Relaxed structures: SnCSi6

Films of SnCSi6 with (11-20) faces were cut to different thicknesses. Each has the bulk's composition, and bare surfaces. Indices refer to the conventional cell of the ordered crystal (R3m). On the cubic axes of the simpler crystal in which Si and Sn aren't told apart, (11-20) is of the type {110}. The in-plane lattice was held at the bulk's, and all atoms relaxed.

The (11-20) surface of SnCSi6 (R3m), 3.7 Å film, relaxed in PBEsol (Quantum ESPRESSO):
8
Lattice="7.5293 -0.0029 0 -0.0664 5.2994 0 0 0 16.4888" pbc="T T F"
Si 5.841 2.781 6.871
Si 3.649 3.91 6.922
Si 5.622 0.889 8.244
Sn 1.606 2.809 8.244
Si 7.053 4.282 8.244
C 4.056 5.122 8.244
Si 5.841 2.781 9.617
Si 3.649 3.91 9.566

The (11-20) surface of SnCSi6 (R3m), 7.5 Å film, relaxed in PBEsol (Quantum ESPRESSO):
16
Lattice="7.5293 -0.0029 0 -0.0664 5.2994 0 0 0 20.2212" pbc="T T F"
Si 5.703 2.992 7.233
Si 3.503 3.911 7.268
Si 7.291 4.728 7.988
Sn 2.031 1.487 8.131
Si 5.515 0.893 8.295
C 3.8 0.102 8.475
Si 5.701 2.851 9.74
Si 3.837 4.22 9.943
Si 0.073 4.221 10.278
Si 1.937 2.852 10.481
C 0.035 0.103 11.746
Si 1.75 0.894 11.926
Sn 5.796 1.485 12.09
Si 3.526 4.729 12.234
Si 1.939 2.994 12.988
Si 7.268 3.909 12.954

The (11-20) surface of SnCSi6 (R3m), 11.2 Å film, relaxed in PBEsol (Quantum ESPRESSO):
24
Lattice="7.5293 -0.0029 0 -0.0664 5.2994 0 0 0 23.9537" pbc="T T F"
Si 6.006 2.934 7.226
Si 3.819 3.661 7.522
Sn 1.967 1.429 7.773
Si 7.24 4.879 8.199
C 3.687 0.025 8.434
Si 5.389 0.904 8.5
Si 5.592 2.987 9.719
Si 3.563 4.164 10.018
Si 1.746 2.626 10.127
Si 0.038 4.167 10.413
Si 3.745 0.081 11.977
Si 1.697 1.181 11.977
Sn 5.939 1.466 11.977
C 0.079 5.278 11.977
Si 0.038 4.167 13.541
Si 1.746 2.626 13.827
Si 3.563 4.164 13.936
Si 5.592 2.987 14.234
C 3.687 0.025 15.52
Si 5.389 0.904 15.453
Si 7.24 4.879 15.755
Sn 1.967 1.429 16.18
Si 3.819 3.661 16.431
Si 6.006 2.934 16.728
